Relaxed structures: LuNiO3

Shear strain was applied to LuNiO3 between [010] and [100]. The strain is the decrease of the right angle between them, in hundredths of a radian. Only the atoms relaxed in the strained cells.

LuNiO3 (Pnma), spin-polarized, relaxed in r2SCAN:
{"group": "Pnma", "cell": {"a": 5.49, "b": 7.298, "c": 5.085}, "sites": [["Lu", "4c", 0.0798, 0.25, 0.5227], ["Ni", "4a", 0, 0, 0], ["O", "4c", 0.0343, 0.75, 0.8892], ["O", "8d", 0.1925, 0.5544, 0.3087]]}

LuNiO3 (Pnma), spin-polarized, relaxed in PBEsol:
{"group": "Pnma", "cell": {"a": 5.49, "b": 7.235, "c": 5.054}, "sites": [["Lu", "4c", 0.082, 0.25, 0.5244], ["Ni", "4a", 0, 0, 0], ["O", "4c", 0.0345, 0.75, 0.8884], ["O", "8d", 0.1934, 0.5537, 0.311]]}

LuNiO3 (Pnma), +2.25% shear strain between [010] and [100], spin-polarized, relaxed in r2SCAN:
{"group": "P2_1/c", "cell": {"a": 7.298, "b": 5.085, "c": 5.49, "beta": 91.29}, "sites": [["Lu", "4e", 0.2495, 0.0226, 0.4204], ["Ni", "2a", 0, 0, 0], ["Ni", "2b", 0.5, 0, 0], ["O", "4e", 0.0548, 0.1908, 0.6918], ["O", "4e", 0.2496, 0.6109, 0.5345], ["O", "4e", 0.446, 0.1918, 0.6934]]}

LuNiO3 (Pnma), +2.25% shear strain between [010] and [100], spin-polarized, relaxed in PBEsol:
{"group": "P2_1/c", "cell": {"a": 7.235, "b": 5.054, "c": 5.49, "beta": 91.29}, "sites": [["Lu", "4e", 0.2495, 0.0243, 0.4182], ["Ni", "2a", 0, 0, 0], ["Ni", "2b", 0.5, 0, 0], ["O", "4e", 0.0539, 0.1884, 0.6928], ["O", "4e", 0.2499, 0.6116, 0.5347], ["O", "4e", 0.4466, 0.19, 0.6942]]}

LuNiO3 (Pnma), +4.5% shear strain between [010] and [100], spin-polarized, relaxed in r2SCAN:
{"group": "P2_1/c", "cell": {"a": 7.3, "b": 5.085, "c": 5.491, "beta": 92.58}, "sites": [["Lu", "4e", 0.249, 0.0223, 0.4208], ["Ni", "2a", 0, 0, 0], ["Ni", "2b", 0.5, 0, 0], ["O", "4e", 0.0552, 0.1905, 0.6913], ["O", "4e", 0.2492, 0.6108, 0.5348], ["O", "4e", 0.4462, 0.1924, 0.6945]]}

LuNiO3 (Pnma), +4.5% shear strain between [010] and [100], spin-polarized, relaxed in PBEsol:
{"group": "P2_1/c", "cell": {"a": 7.237, "b": 5.054, "c": 5.491, "beta": 92.58}, "sites": [["Lu", "4e", 0.249, 0.024, 0.4185], ["Ni", "2a", 0, 0, 0], ["Ni", "2b", 0.5, 0, 0], ["O", "4e", 0.0541, 0.1878, 0.6923], ["O", "4e", 0.2498, 0.6115, 0.5349], ["O", "4e", 0.4467, 0.191, 0.695]]}

LuNiO3 (Pnma), +6.75% shear strain between [010] and [100], spin-polarized, relaxed in r2SCAN:
{"group": "P2_1/c", "cell": {"a": 7.302, "b": 5.085, "c": 5.493, "beta": 93.87}, "sites": [["Lu", "4e", 0.2485, 0.0219, 0.4216], ["Ni", "2a", 0, 0, 0], ["Ni", "2b", 0.5, 0, 0], ["O", "4e", 0.0555, 0.1902, 0.6909], ["O", "4e", 0.2487, 0.6107, 0.5354], ["O", "4e", 0.4464, 0.1933, 0.6959]]}

LuNiO3 (Pnma), +6.75% shear strain between [010] and [100], spin-polarized, relaxed in PBEsol:
{"group": "P2_1/c", "cell": {"a": 7.239, "b": 5.054, "c": 5.493, "beta": 93.87}, "sites": [["Lu", "4e", 0.2485, 0.0237, 0.4191], ["Ni", "2a", 0, 0, 0], ["Ni", "2b", 0.5, 0, 0], ["O", "4e", 0.0544, 0.1872, 0.6919], ["O", "4e", 0.2498, 0.6113, 0.5352], ["O", "4e", 0.4468, 0.1925, 0.6959]]}
